Computed properties of In8BiSb (P-3m1)

In8BiSb was built from In4Bi (C2/m) by relaxing it anew from a structure of space group P-3m1, then making a 1 + 1 superlattice of Bi and Sb (0001) planes.

Method
r2SCAN: meta-GGA DFT (VASP), gave the structure
HSE06: hybrid DFT (VASP), at the r2SCAN geometry
PBEsol: plane-wave DFT (VASP), relaxed for itself
MACE-MPA-0: machine-learned potential, relaxed for itself

Computing times, on virtual CPUs of a shared Intel Xeon server
Method | k-points | One run
r2SCAN (VASP) | 11×11×1 | not given
r2SCAN (GPAW) | 11×11×1 | 2.4 min on 8 CPUs
PBEsol (VASP) | 11×11×1 | not given
rSCAN (VASP) | 11×11×1 | not given
HSE06 (VASP) | 10×10×1 | not given
MACE-MPA-0 | n/a | under 1 s on 1 CPU
One run is the wall time to compute the 10-atom cell from scratch, at fixed geometry with those k-points, plus any analysis of its bands, orbitals and charges, which differs between methods. HSE06 (VASP) takes its exact exchange from every second k-point along each axis.

HSE06 tends to make a metal's bands too wide and its moments too large, so a GGA is often nearer to measurement. The density of states is a broadened average over interpolated bands, and can be 20% or more from the value at the Fermi level itself.

Properties
Property | Method and value
Formation energy (eV/atom) | r2SCAN gives 0.064, PBEsol gives 0.029, MACE-MPA-0 gives 0.030
Volume per atom (Å³) | r2SCAN gives 27.55, PBEsol gives 26.59, MACE-MPA-0 gives 28.24
Density of states within 0.4 eV of E_F (states/eV per atom) | r2SCAN gives 0.46, HSE06 gives 0.37, PBEsol gives 0.48

It has no band gap in r2SCAN, and the states at the Fermi level are mainly In p and In s. It has none in HSE06 either.

Stability
At 0 K, MACE-MPA-0 finds a vibration that is very soft or unstable. In r2SCAN it is unstable against its elements.

Structure
The crystal is trigonal (P-3m1). Its primitive cell in extended XYZ format, in Å:
10
Lattice="3.3938 0 0 -1.6969 2.9391 0 0 0 27.6176" pbc="T T T"
In 0 1.959 2.719
In 0 1.959 16.675
In 1.697 0.98 10.943
In 1.697 0.98 24.898
In 0 1.959 8.199
In 0 1.959 22.14
In 1.697 0.98 5.477
In 1.697 0.98 19.419
Sb 0 0 0
Bi 0 0 13.809